Crystal record: La2Ni4Al3Si (P-4m2)

La2Ni4Al3Si was derived from La2Pd4Ga3Si (P-4m2) by replacing Ga by Al, then replacing Pd by Ni.

Our DFT code relaxed the cell in r2SCAN, with our DFT code's soft PAW datasets, plane waves to 500 eV, Gaussian smearing of 0.1 eV. That geometry also served for the hybrid HSE06 (our DFT code). A copy was also relaxed with PBEsol (VASP) and the machine-learned potential PET-OMat-S.

Computing times, on virtual CPUs of a shared Intel Xeon server
Method | k-points | One run
r2SCAN (our DFT code) | 7×7×3 | 1.7 min on 1 CPU
r2SCAN (VASP) | 7×7×3 | not given
PBEsol (VASP) | 7×7×3 | not given
OFR2 (VASP) | 7×7×3 | not given
HSE06 (our DFT code) | 7×7×3 | 2.9 min on 4 CPUs
PET-OMat-S | n/a | under 1 s on 1 CPU
PBEsol+DMFT (w2dynamics) | 8×8×4 | not given
One run is the wall time to compute the 10-atom cell from scratch, at fixed geometry with those k-points, plus any analysis of its bands, orbitals and charges, which differs between methods. DMFT's k-points and times are for primitive cells, which can have fewer atoms, and one run covers its bands and all the iterations of its loop.

The properties listed below are for a state with no moment on Ni. HSE06 tends to make a metal's bands too wide and its moments too large, so a GGA is often nearer to measurement. The density of states is a broadened average over interpolated bands, and can be 20% or more from the value at the Fermi level itself.

Formation energy (eV/atom): r2SCAN gives −0.564, PBEsol gives −0.580, PET-OMat-S gives −0.585
Volume per atom (Å³): r2SCAN gives 17.22, PBEsol gives 16.80, PET-OMat-S gives 17.30
Density of states at E_F (states/eV per atom): r2SCAN gives 0.70, HSE06 gives 0.55, PBEsol gives 0.75

It has no band gap in r2SCAN. It has none in HSE06 either. Dynamical mean-field theory (PBEsol+DMFT in w2dynamics; U = 8.5 eV and J = 0.93 eV on Ni d; no 4f states) describes the paramagnet at 600 K. Such results depend on U and J. The paramagnet is a Fermi liquid. It has a mass enhancement of 1.1 and no large unscreened d moment.

At 0 K, PET-OMat-S finds almost no stiffness against one strain.

The crystal is tetragonal (P-4m2). Its primitive cell in POSCAR format:
La2Ni4Al3Si
1.0
0 0 4.2123
-4.2123 0 0
0 -9.7031 0
Si Al Ni La
1 3 4 2
Direct
0 0 0.5
0.5 0.5 0.5
0 0.5 0.8823
0.5 0 0.1177
0 0 0
0.5 0.5 0
0 0.5 0.6221
0.5 0 0.3779
0 0.5 0.249
0.5 0 0.751